Hf4Cu4Sn2Si2AsP3 (Fmm2)

Hf4Cu4Sn2Si2AsP3 was modelled from Hf2Cu2GeSiAs2 (P-4m2) by replacing Ge by Sn, then replacing 75% of the As by P in an ordered pattern.

Structure relaxed by r2SCAN in our DFT code. Relaxed separately: PBEsol (VASP) and the machine-learned potential SevenNet-0.

Computing times, on virtual CPUs of a shared AMD EPYC server
Method | k-points | One run
r2SCAN (our DFT code) | 7×7×7 | 4.8 min on 2 CPUs
r2SCAN (VASP) | 7×7×7 | not given
PBEsol (VASP) | 7×7×7 | not given
HSE06 (our DFT code) | 7×7×7 | 2.1 min on 16 CPUs
SevenNet-0 | n/a | under 1 s on 1 CPU
One run is the wall time to compute the 16-atom cell from scratch, at fixed geometry with those k-points, plus any analysis of its bands, orbitals and charges, which differs between methods.

The formation energy's elemental references include orthorhombic P.

The crystal is orthorhombic (Fmm2). Its primitive cell in POSCAR format:
Hf4Cu4Sn2Si2AsP3
1.0
-3.6969 3.6969 0
-3.6969 -3.6969 0
3.6969 0 9.5159
Si Cu Sn P As Hf
2 4 2 3 1 4
Direct
0.2505 0.2505 0.5013
0.7509 0.7509 0.5013
0.0024 0.0024 0.9961
0.4937 0.4937 0.9961
0.0024 0.4936 0.996
0.4936 0.0024 0.996
0.2513 0.7503 0.5017
0.7503 0.2513 0.5017
0.6659 0.1659 0.8318
0.1659 0.6659 0.8318
0.3343 0.3343 0.1687
0.8355 0.8355 0.171
0.382 0.882 0.2639
0.882 0.382 0.2639
0.1195 0.1195 0.7389
0.6199 0.6199 0.7397

Property | r2SCAN | PBEsol | SevenNet-0
Formation energy (eV/atom) | −0.523 | −0.562 | −0.505
Volume per atom (Å³) | 16.26 | 15.86 | 16.50
Bulk modulus (GPa) | n/a | n/a | 139

It has no band gap in r2SCAN. It has none in HSE06 either.

At 0 K, SevenNet-0 finds no imaginary vibration in a supercell of 64 atoms.